Relaxed structures: Ta

The outermost plane of Ta on both faces of a (111) film of Ta was replaced by Ti, Nb or Au. The film has 14 atoms in its cell. They relaxed, at the in-plane lattice that an earlier step gave it.

A (111) film of Ta, about 13 Å thick, relaxed in PBEsol (VASP):
14
Lattice="4.6418 0 0 -2.3209 4.0199 0 0 0 25.3176" pbc="T T F"
Ta 2.321 1.34 6.784
Ta 0 2.68 7.523
Ta 0 0 8.296
Ta 2.321 1.34 9.398
Ta 0 2.68 10.265
Ta 0 0 11.208
Ta 2.321 1.34 12.23
Ta 0 2.68 13.088
Ta 0 0 14.109
Ta 2.321 1.34 15.053
Ta 0 2.68 15.919
Ta 0 0 17.022
Ta 2.321 1.34 17.795
Ta 0 2.68 18.534

A (111) film of Ta, about 13 Å thick, with Ti for the outermost Ta, relaxed in PBEsol (VASP):
14
Lattice="4.6418 0 0 -2.3209 4.0199 0 0 0 24.7499" pbc="T T F"
Ti 2.321 1.34 6.433
Ta 0 2.68 7.326
Ta 0 0 8.062
Ta 2.321 1.34 9.056
Ta 0 2.68 10.009
Ta 0 0 10.937
Ta 2.321 1.34 11.929
Ta 0 2.68 12.821
Ta 0 0 13.813
Ta 2.321 1.34 14.741
Ta 0 2.68 15.694
Ta 0 0 16.688
Ta 2.321 1.34 17.424
Ti 0 2.68 18.317

A (111) film of Ta, about 13 Å thick, with Nb for the outermost Ta, relaxed in PBEsol (VASP):
14
Lattice="4.6418 0 0 -2.3209 4.0199 0 0 0 24.7499" pbc="T T F"
Nb 2.321 1.34 6.495
Ta 0 2.68 7.247
Ta 0 0 8.037
Ta 2.321 1.34 9.104
Ta 0 2.68 9.981
Ta 0 0 10.929
Ta 2.321 1.34 11.936
Ta 0 2.68 12.814
Ta 0 0 13.821
Ta 2.321 1.34 14.769
Ta 0 2.68 15.646
Ta 0 0 16.713
Ta 2.321 1.34 17.503
Nb 0 2.68 18.255

A (111) film of Ta, about 13 Å thick, with Au for the outermost Ta, relaxed in PBEsol (VASP):
14
Lattice="4.6418 0 0 -2.3209 4.0199 0 0 0 24.7499" pbc="T T F"
Au 2.321 1.34 6.488
Ta 0 2.68 7.21
Ta 0 0 8.093
Ta 2.321 1.34 9.105
Ta 0 2.68 9.984
Ta 0 0 10.954
Ta 2.321 1.34 11.91
Ta 0 2.68 12.84
Ta 0 0 13.796
Ta 2.321 1.34 14.766
Ta 0 2.68 15.645
Ta 0 0 16.657
Ta 2.321 1.34 17.54
Au 0 2.68 18.262
